Relaxed structures: VSe

Biaxial strain was applied to VSe in the (0001) plane. Positive strain is tensile. The atoms and the rest of the lattice relaxed, so that the only stress is the imposed one.

VSe (P63/mmc), -0.8% biaxial strain in the (0001) plane, spin-polarized, not the ground state, relaxed in r2SCAN (our DFT code):
{"group": "P6_3/mmc", "cell": {"a": 3.759, "c": 6.238}, "sites": [["Se", "2c", "1/3", "2/3", 0.25], ["V", "2a", 0, 0, 0]]}

VSe (P63/mmc), -0.8% biaxial strain in the (0001) plane, spin-polarized, not the ground state, relaxed in PBEsol (our DFT code):
{"group": "P6_3/mmc", "cell": {"a": 3.626, "c": 5.799}, "sites": [["Se", "2c", "1/3", "2/3", 0.25], ["V", "2a", 0, 0, 0]]}

VSe (P63/mmc), -0.8% biaxial strain in the (0001) plane, spin-polarized, not the ground state, relaxed in HSE06 (our DFT code):
{"group": "P6_3/mmc", "cell": {"a": 3.761, "c": 6.276}, "sites": [["Se", "2c", "1/3", "2/3", 0.25], ["V", "2a", 0, 0, 0]]}

VSe (P63/mmc), -0.8% biaxial strain in the (0001) plane, spin-polarized, not the ground state, relaxed in LDA (CP2K):
{"group": "P6_3/mmc", "cell": {"a": 3.562, "c": 5.796}, "sites": [["Se", "2c", "1/3", "2/3", 0.25], ["V", "2a", 0, 0, 0]]}

VSe (P63/mmc), -1.6% biaxial strain in the (0001) plane, spin-polarized, not the ground state, relaxed in r2SCAN (our DFT code):
{"group": "P6_3/mmc", "cell": {"a": 3.728, "c": 6.278}, "sites": [["Se", "2c", "1/3", "2/3", 0.25], ["V", "2a", 0, 0, 0]]}

VSe (P63/mmc), -1.6% biaxial strain in the (0001) plane, spin-polarized, not the ground state, relaxed in PBEsol (our DFT code):
{"group": "P6_3/mmc", "cell": {"a": 3.597, "c": 5.847}, "sites": [["Se", "2c", "1/3", "2/3", 0.25], ["V", "2a", 0, 0, 0]]}

VSe (P63/mmc), -1.6% biaxial strain in the (0001) plane, spin-polarized, not the ground state, relaxed in HSE06 (our DFT code):
{"group": "P6_3/mmc", "cell": {"a": 3.731, "c": 6.313}, "sites": [["Se", "2c", "1/3", "2/3", 0.25], ["V", "2a", 0, 0, 0]]}

VSe (P63/mmc), -1.6% biaxial strain in the (0001) plane, spin-polarized, not the ground state, relaxed in LDA (CP2K):
{"group": "P6_3/mmc", "cell": {"a": 3.534, "c": 5.847}, "sites": [["Se", "2c", "1/3", "2/3", 0.25], ["V", "2a", 0, 0, 0]]}

VSe (P63/mmc), -2.4% biaxial strain in the (0001) plane, spin-polarized, not the ground state, relaxed in r2SCAN (our DFT code):
{"group": "P6_3/mmc", "cell": {"a": 3.698, "c": 6.321}, "sites": [["Se", "2c", "1/3", "2/3", 0.25], ["V", "2a", 0, 0, 0]]}

VSe (P63/mmc), -2.4% biaxial strain in the (0001) plane, spin-polarized, not the ground state, relaxed in PBEsol (our DFT code):
{"group": "P6_3/mmc", "cell": {"a": 3.568, "c": 5.894}, "sites": [["Se", "2c", "1/3", "2/3", 0.25], ["V", "2a", 0, 0, 0]]}

VSe (P63/mmc), -2.4% biaxial strain in the (0001) plane, spin-polarized, not the ground state, relaxed in HSE06 (our DFT code):
{"group": "P6_3/mmc", "cell": {"a": 3.7, "c": 6.351}, "sites": [["Se", "2c", "1/3", "2/3", 0.25], ["V", "2a", 0, 0, 0]]}

VSe (P63/mmc), -2.4% biaxial strain in the (0001) plane, other dimensions held, spin-polarized, not the ground state, relaxed in r2SCAN (our DFT code):
{"group": "P6_3/mmc", "cell": {"a": 3.698, "c": 6.199}, "sites": [["Se", "2c", "1/3", "2/3", 0.25], ["V", "2a", 0, 0, 0]]}

VSe (P63/mmc), -2.4% biaxial strain in the (0001) plane, other dimensions held, spin-polarized, not the ground state, relaxed in PBEsol (our DFT code):
{"group": "P6_3/mmc", "cell": {"a": 3.568, "c": 5.752}, "sites": [["Se", "2c", "1/3", "2/3", 0.25], ["V", "2a", 0, 0, 0]]}

VSe (P63/mmc), -2.4% biaxial strain in the (0001) plane, other dimensions held, spin-polarized, not the ground state, relaxed in HSE06 (our DFT code):
{"group": "P6_3/mmc", "cell": {"a": 3.7, "c": 6.241}, "sites": [["Se", "2c", "1/3", "2/3", 0.25], ["V", "2a", 0, 0, 0]]}

VSe (P63/mmc), -2.4% biaxial strain in the (0001) plane, other dimensions held, spin-polarized, not the ground state, relaxed in LDA (CP2K):
{"group": "P6_3/mmc", "cell": {"a": 3.505, "c": 5.749}, "sites": [["Se", "2c", "1/3", "2/3", 0.25], ["V", "2a", 0, 0, 0]]}
